Relaxed structures: Co2ZrSi2

In Co2ZrSi2, one Si atom in 10 was replaced by Ge, As or In. All runs used one cell of 25 atoms, in which the atoms and the lattice relaxed.

Ge substituting for Si in Co2ZrSi2 (I4/mmm), 1 in 10, relaxed in r2SCAN:
{"group": "I4", "cell": {"a": 8.332, "c": 9.642}, "sites": [["Co", "4b", 0, 0.5, 0.0496], ["Co", "8c", 0.1002, 0.7992, 0.5511], ["Co", "8c", 0.1009, 0.798, 0.0465], ["Ge", "2a", 0, 0, 0.182], ["Si", "2a", 0, 0, 0.4291], ["Si", "8c", 0.1007, 0.3006, 0.9219], ["Si", "8c", 0.1007, 0.3008, 0.677], ["Zr", "2a", 0, 0, 0.7986], ["Zr", "8c", 0.1009, 0.3026, 0.3013]]}

Ge substituting for Si in Co2ZrSi2 (I4/mmm), 1 in 10, relaxed in PBEsol:
{"group": "I4", "cell": {"a": 8.297, "c": 9.62}, "sites": [["Co", "4b", 0, 0.5, 0.0496], ["Co", "8c", 0.1002, 0.7991, 0.5512], ["Co", "8c", 0.1008, 0.7981, 0.0465], ["Ge", "2a", 0, 0, 0.1825], ["Si", "2a", 0, 0, 0.4286], ["Si", "8c", 0.1006, 0.3007, 0.9214], ["Si", "8c", 0.1007, 0.3008, 0.6775], ["Zr", "2a", 0, 0, 0.7987], ["Zr", "8c", 0.1008, 0.3022, 0.3011]]}

As substituting for Si in Co2ZrSi2 (I4/mmm), 1 in 10, relaxed in r2SCAN:
{"group": "I4", "cell": {"a": 8.319, "c": 9.656}, "sites": [["As", "2a", 0, 0, 0.1829], ["Co", "4b", 0, 0.5, 0.0492], ["Co", "8c", 0.1002, 0.799, 0.0475], ["Co", "8c", 0.1008, 0.7989, 0.5504], ["Si", "2a", 0, 0, 0.4304], ["Si", "8c", 0.1, 0.3006, 0.6771], ["Si", "8c", 0.1005, 0.3004, 0.9212], ["Zr", "2a", 0, 0, 0.7977], ["Zr", "8c", 0.1009, 0.3025, 0.3015]]}

As substituting for Si in Co2ZrSi2 (I4/mmm), 1 in 10, relaxed in PBEsol:
{"group": "I4", "cell": {"a": 8.286, "c": 9.63}, "sites": [["As", "2a", 0, 0, 0.1831], ["Co", "4b", 0, 0.5, 0.0492], ["Co", "8c", 0.1002, 0.7991, 0.0478], ["Co", "8c", 0.1009, 0.7988, 0.5504], ["Si", "2a", 0, 0, 0.4299], ["Si", "8c", 0.0999, 0.3005, 0.6775], ["Si", "8c", 0.1003, 0.3003, 0.9208], ["Zr", "2a", 0, 0, 0.798], ["Zr", "8c", 0.1006, 0.3018, 0.3012]]}

In substituting for Si in Co2ZrSi2 (I4/mmm), 1 in 10, relaxed in r2SCAN:
{"group": "I4", "cell": {"a": 8.401, "c": 9.725}, "sites": [["Co", "4b", 0, 0.5, 0.0494], ["Co", "8c", 0.0995, 0.7976, 0.555], ["Co", "8c", 0.1033, 0.7917, 0.0366], ["In", "2a", 0, 0, 0.1871], ["Si", "2a", 0, 0, 0.4417], ["Si", "8c", 0.1031, 0.303, 0.9213], ["Si", "8c", 0.1037, 0.3027, 0.6765], ["Zr", "2a", 0, 0, 0.7982], ["Zr", "8c", 0.1028, 0.3101, 0.3042]]}

In substituting for Si in Co2ZrSi2 (I4/mmm), 1 in 10, relaxed in PBEsol:
{"group": "I4", "cell": {"a": 8.361, "c": 9.704}, "sites": [["Co", "4b", 0, 0.5, 0.0495], ["Co", "8c", 0.0995, 0.7972, 0.5552], ["Co", "8c", 0.103, 0.7924, 0.0365], ["In", "2a", 0, 0, 0.1883], ["Si", "2a", 0, 0, 0.4415], ["Si", "8c", 0.1032, 0.3032, 0.9205], ["Si", "8c", 0.1041, 0.3029, 0.677], ["Zr", "2a", 0, 0, 0.7979], ["Zr", "8c", 0.1027, 0.3099, 0.3042]]}
